Computed properties of Sc3TaN4 (Cmmm)

The starting structure is a calculated one from the Alexandria database (agm006023928).

We optimised the atoms and lattice with plane-wave PBEsol in our DFT code, keeping the symmetry. For comparison we relaxed it with the machine-learned potential PET-OMAD-S and r2SCAN (our DFT code).

Computing times, on virtual CPUs of a shared AMD EPYC server
Method | k-points | One run
PBEsol (our DFT code) | 8×8×12 | 47 s on 1 CPU
r2SCAN (our DFT code) | 8×8×12 | 63 s on 1 CPU
OFR2 (VASP) | 8×8×12 | not given
HSE06 (our DFT code) | 7×7×10 | 55 s on 4 CPUs
PET-OMAD-S | n/a | under 1 s on 1 CPU
One run is the wall time to compute the 8-atom cell from scratch, at fixed geometry with those k-points, plus any analysis of its bands, orbitals and charges, which differs between methods.

The resistivity is only the part that phonons cause in a perfect, ordered crystal, by the Boltzmann equation with harmonic phonons and no thermal expansion. In tests, half of 74 compounds measured 1.1 to 2 times r2SCAN's value, or 1.2 to 2.1 times PBEsol's, in part from their defects. A quarter measured more, carbides often several times as much, and a few about a third less than was computed. Spin-orbit coupling is left out, and can matter with Ta: in tests with Ta, W, Re, Ir and Pt, leaving it out put the resistivity 4 to 36% low. The mean over directions is the inverse of the mean conductivity, and is near a polycrystal's value.

Property | PBEsol | PET-OMAD-S | r2SCAN
Formation energy (eV/atom) | −1.947 | −1.984 | −2.009
Volume per atom (Å³) | 10.80 | 10.78 | 11.02
Resistivity from phonons at 300 K (mean over directions), in μΩ cm | 15.6 | n/a | n/a
Bulk modulus (GPa) | 249 | 229 | n/a

It has no band gap in PBEsol, and the states at the Fermi level are mainly Sc d and Ta d. It has none in HSE06 either.

At 0 K, PBEsol finds no imaginary vibration in a supercell of 128 atoms.

data_Sc3TaN4
_symmetry_space_group_name_H-M 'Cmmm'
_symmetry_Int_Tables_number 65
_cell_length_a 6.28
_cell_length_b 8.829
_cell_length_c 3.117
_cell_angle_alpha 90
_cell_angle_beta 90
_cell_angle_gamma 90
loop_
_atom_site_label
_atom_site_fract_x
_atom_site_fract_y
_atom_site_fract_z
N1 0.257 0 0.5
N2 0 0.2558 0
Sc1 0 0 0
Sc2 0.25 0.25 0.5
Ta1 0 0.5 0